Orthorhombic Ag2CdPbSe2Te2 from first principles

This crystal was derived from Ag2CdSnSe2Te2 (Fmm2) by replacing Sn by Pb.

The geometry is from r2SCAN (our DFT code, 500 eV cutoff) under symmetry constraints. Values from PBEsol (our DFT code), the machine-learned potential PET-OMAD-S and r2SCAN+rVV10 (our DFT code) follow a separate relaxation.

Computing times, on virtual CPUs of a shared AMD EPYC server
Method | k-points | One run
r2SCAN (our DFT code) | 6×6×6 | 2.6 min on 1 CPU
PBEsol (our DFT code) | 6×6×6 | 1.9 min on 1 CPU
r2SCAN+rVV10 (our DFT code) | 6×6×6 | 2.5 min on 2 CPUs
TASK (VASP) | 6×6×6 | not given
HSE06 (our DFT code) | 6×6×6 | 3.2 min on 8 CPUs
PET-OMAD-S | n/a | under 1 s on 1 CPU
One run is the wall time to compute the 8-atom cell from scratch, at fixed geometry with those k-points, plus any analysis of its bands, orbitals and charges, which differs between methods.

The density of states is a broadened average over interpolated bands, and can be 20% or more from the value at the Fermi level itself.

data_Ag2CdPbSe2Te2
_symmetry_space_group_name_H-M 'Fmm2'
_symmetry_Int_Tables_number 42
_cell_length_a 8.813
_cell_length_b 9.062
_cell_length_c 12.711
_cell_angle_alpha 90
_cell_angle_beta 90
_cell_angle_gamma 90
loop_
_atom_site_label
_atom_site_fract_x
_atom_site_fract_y
_atom_site_fract_z
Se1 0.2517 0 0.1079
Ag1 0.25 0.25 0.0013
Cd1 0 0 0.2267
Pb1 0 0 0.7362
Te1 0 0.2418 0.3695

At 0 K, r2SCAN finds no imaginary vibration at the zone centre.

Property | r2SCAN | PBEsol | PET-OMAD-S | r2SCAN+rVV10
Formation energy (eV/atom) | −0.267 | −0.140 | −0.128 | −0.219
Volume per atom (Å³) | 31.72 | 30.70 | 30.78 | 31.11
Bulk modulus (GPa) | n/a | n/a | 43 | n/a
Density of states at E_F (states/eV per atom) | 0.25 | 0.34 | n/a | 0.24
Highest phonon at Γ (cm⁻¹) | 165 | 168 | 167 | n/a

It has no band gap in r2SCAN, and the states at the Fermi level are mainly Te p and Se p.